Relaxed structures: Ti4RuAlN2

Films of Ti4RuAlN2 with (11-20) faces were cut to different thicknesses. Each has the bulk's composition, and bare surfaces. The in-plane lattice was held at the bulk's, and all atoms relaxed.

The (11-20) surface of Ti4RuAlN2 (P-6m2), 4.4 Å film, relaxed in r2SCAN:
24
Lattice="13.3427 0 0 0 5.1159 0 0 0 15.9375" pbc="T T F"
N 3.177 4.284 6.525
N 10.165 4.284 6.525
Ti 4.332 0.708 6.583
Ti 9.011 0.708 6.583
Al 6.671 2.417 6.587
Ti 2.042 2.682 6.554
Ti 11.3 2.682 6.554
Ru 0 1.066 6.672
Ti 1.982 0.037 7.969
Ti 11.361 0.037 7.969
N 3.183 1.712 7.969
N 10.16 1.712 7.969
Ru 0 3.392 7.969
Ti 4.361 3.386 7.969
Ti 8.981 3.386 7.969
Al 6.671 4.951 7.969
Ru 0 1.066 9.265
Ti 4.332 0.708 9.355
Ti 9.011 0.708 9.355
Al 6.671 2.417 9.351
Ti 2.042 2.682 9.384
Ti 11.3 2.682 9.384
N 3.177 4.284 9.413
N 10.165 4.284 9.413

The (11-20) surface of Ti4RuAlN2 (P-6m2), 4.4 Å film, relaxed in PBEsol:
24
Lattice="13.2688 0 0 0 5.0844 0 0 0 15.9375" pbc="T T F"
N 3.172 4.253 6.523
N 10.097 4.253 6.523
Ti 4.305 0.713 6.586
Ti 8.964 0.713 6.586
Al 6.634 2.421 6.58
Ti 2.039 2.656 6.568
Ti 11.23 2.656 6.568
Ru 0 1.041 6.687
Ti 1.985 0.036 7.969
Ti 11.284 0.036 7.969
N 3.177 1.702 7.969
N 10.092 1.702 7.969
Ru 0 3.357 7.969
Ti 4.337 3.369 7.969
Ti 8.932 3.369 7.969
Al 6.634 4.944 7.969
Ru 0 1.041 9.251
Ti 4.305 0.713 9.352
Ti 8.964 0.713 9.352
Al 6.634 2.421 9.357
Ti 2.039 2.656 9.369
Ti 11.23 2.656 9.369
N 3.172 4.253 9.415
N 10.097 4.253 9.415

The (11-20) surface of Ti4RuAlN2 (P-6m2), 5.9 Å film, relaxed in r2SCAN:
32
Lattice="13.3427 0 0 0 5.1159 0 0 0 17.4062" pbc="T T F"
Ti 4.383 0.685 6.537
Ti 8.96 0.685 6.537
N 3.248 4.259 6.527
N 10.094 4.259 6.527
Ti 1.998 2.718 6.567
Ti 11.345 2.718 6.567
Al 6.671 2.389 6.725
Ru 0 1.047 6.919
Ti 2.061 0.03 7.942
Ti 11.282 0.03 7.942
N 3.233 1.715 7.867
N 10.109 1.715 7.867
Ru 0 3.506 7.863
Al 6.671 4.988 7.882
Ti 4.382 3.385 7.966
Ti 8.961 3.385 7.966
Ti 4.382 0.827 9.44
Ti 8.961 0.827 9.44
Ru 0 0.948 9.543
Al 6.671 2.43 9.524
Ti 2.061 2.588 9.465
Ti 11.282 2.588 9.465
N 3.233 4.273 9.54
N 10.109 4.273 9.54
Ru 0 3.605 10.487
Al 6.671 4.947 10.682
Ti 1.998 0.16 10.839
Ti 11.345 0.16 10.839
N 3.248 1.701 10.879
N 10.094 1.701 10.879
Ti 4.383 3.243 10.869
Ti 8.96 3.243 10.869

The (11-20) surface of Ti4RuAlN2 (P-6m2), 5.9 Å film, relaxed in PBEsol:
32
Lattice="13.2688 0 0 0 5.0844 0 0 0 17.4062" pbc="T T F"
Ti 4.338 0.698 6.535
Ti 8.931 0.698 6.535
N 3.24 4.227 6.528
N 10.029 4.227 6.528
Ti 2.003 2.684 6.581
Ti 11.266 2.684 6.581
Al 6.634 2.393 6.72
Ru 0 1.031 6.94
Ti 2.061 0.023 7.949
Ti 11.208 0.023 7.949
N 3.223 1.705 7.888
N 10.046 1.705 7.888
Ru 0 3.477 7.871
Al 6.634 4.974 7.878
Ti 4.357 3.368 7.974
Ti 8.912 3.368 7.974
Ti 4.357 0.826 9.432
Ti 8.912 0.826 9.432
Ru 0 0.935 9.535
Al 6.634 2.432 9.529
Ti 2.061 2.565 9.457
Ti 11.208 2.565 9.457
N 3.223 4.247 9.518
N 10.046 4.247 9.518
Ru 0 3.573 10.467
Al 6.634 4.935 10.686
Ti 2.003 0.142 10.825
Ti 11.266 0.142 10.825
N 3.24 1.685 10.878
N 10.029 1.685 10.878
Ti 4.338 3.24 10.871
Ti 8.931 3.24 10.871

The (11-20) surface of Ti4RuAlN2 (P-6m2), 7.3 Å film, relaxed in r2SCAN:
40
Lattice="13.3427 0 0 0 5.1159 0 0 0 18.8749" pbc="T T F"
Ti 4.324 0.696 6.503
Ti 9.019 0.696 6.503
N 3.19 4.269 6.52
N 10.152 4.269 6.52
Ti 1.943 2.697 6.58
Ti 11.4 2.697 6.58
Ru 0 1.051 6.746
Al 6.671 2.379 6.73
N 3.231 1.699 7.871
N 10.112 1.699 7.871
Ti 4.372 3.405 7.909
Ti 8.971 3.405 7.909
Al 6.671 4.99 7.889
Ti 2.001 0.037 7.967
Ti 11.341 0.037 7.967
Ru 0 3.407 8.069
Ti 4.45 0.84 9.437
Ti 8.893 0.84 9.437
Ru 0 0.953 9.437
Ti 2.151 2.553 9.437
Al 6.671 2.623 9.437
Ti 11.192 2.553 9.437
N 3.268 4.281 9.437
N 10.074 4.281 9.437
Ru 0 3.407 10.806
Ti 2.001 0.037 10.908
Ti 11.341 0.037 10.908
N 3.231 1.699 11.004
N 10.112 1.699 11.004
Ti 4.372 3.405 10.965
Ti 8.971 3.405 10.965
Al 6.671 4.99 10.986
Ru 0 1.051 12.129
Al 6.671 2.379 12.145
Ti 1.943 2.697 12.295
Ti 11.4 2.697 12.295
Ti 4.324 0.696 12.372
Ti 9.019 0.696 12.372
N 3.19 4.269 12.355
N 10.152 4.269 12.355

The (11-20) surface of Ti4RuAlN2 (P-6m2), 7.3 Å film, relaxed in PBEsol:
40
Lattice="13.2688 0 0 0 5.0844 0 0 0 18.8749" pbc="T T F"
Ti 4.3 0.7 6.511
Ti 8.969 0.7 6.511
N 3.185 4.238 6.523
N 10.084 4.238 6.523
Ti 1.952 2.669 6.603
Ti 11.316 2.669 6.603
Al 6.634 2.399 6.702
Ru 0 1.034 6.792
N 3.225 1.687 7.889
N 10.043 1.687 7.889
Ti 4.351 3.382 7.917
Ti 8.918 3.382 7.917
Al 6.634 4.984 7.897
Ti 2.01 0.03 7.97
Ti 11.259 0.03 7.97
Ru 0 3.383 8.082
Ti 4.413 0.837 9.437
Ti 8.856 0.837 9.437
Ru 0 0.956 9.437
Ti 2.148 2.533 9.437
Ti 11.121 2.533 9.437
Al 6.634 2.589 9.437
N 3.259 4.252 9.437
N 10.009 4.252 9.437
Ru 0 3.383 10.793
Ti 2.01 0.03 10.905
Ti 11.259 0.03 10.905
N 3.225 1.687 10.986
N 10.043 1.687 10.986
Ti 4.351 3.382 10.957
Ti 8.918 3.382 10.957
Al 6.634 4.984 10.978
Ru 0 1.034 12.083
Al 6.634 2.399 12.173
Ti 1.952 2.669 12.272
Ti 11.316 2.669 12.272
Ti 4.3 0.7 12.364
Ti 8.969 0.7 12.364
N 3.185 4.238 12.352
N 10.084 4.238 12.352
